Relaxed structures: BSe

The crystal structure of BSe was changed from R-3m to zinc blende or NiAs type. The composition was held, and the atoms and the lattice relaxed within each structure's symmetry.

BSe (R-3m), relaxed in r2SCAN+rVV10 (VASP):
{"group": "R-3m", "cell": {"a": 3.257, "c": 21.24}, "sites": [["B", "6c", 0, 0, 0.0396], ["Se", "6c", 0, 0, 0.2504]]}

BSe (R-3m), relaxed in LDA (GPAW):
{"group": "R-3m", "cell": {"a": 3.215, "c": 20.804}, "sites": [["B", "6c", 0, 0, 0.0401], ["Se", "6c", 0, 0, 0.2492]]}

BSe (F-43m), unstable to distortion according to a learned potential, relaxed in r2SCAN+rVV10 (VASP):
{"group": "F-43m", "cell": {"a": 4.936}, "sites": [["B", "4a", 0, 0, 0], ["Se", "4d", 0.25, 0.25, 0.75]]}

BSe (F-43m), unstable to distortion according to a learned potential, relaxed in rev-vdW-DF2 (VASP):
{"group": "F-43m", "cell": {"a": 4.976}, "sites": [["B", "4a", 0, 0, 0], ["Se", "4d", 0.25, 0.25, 0.75]]}

BSe (F-43m), unstable to distortion according to a learned potential, relaxed in LDA (GPAW):
{"group": "F-43m", "cell": {"a": 4.848}, "sites": [["B", "4a", 0, 0, 0], ["Se", "4d", 0.25, 0.25, 0.75]]}
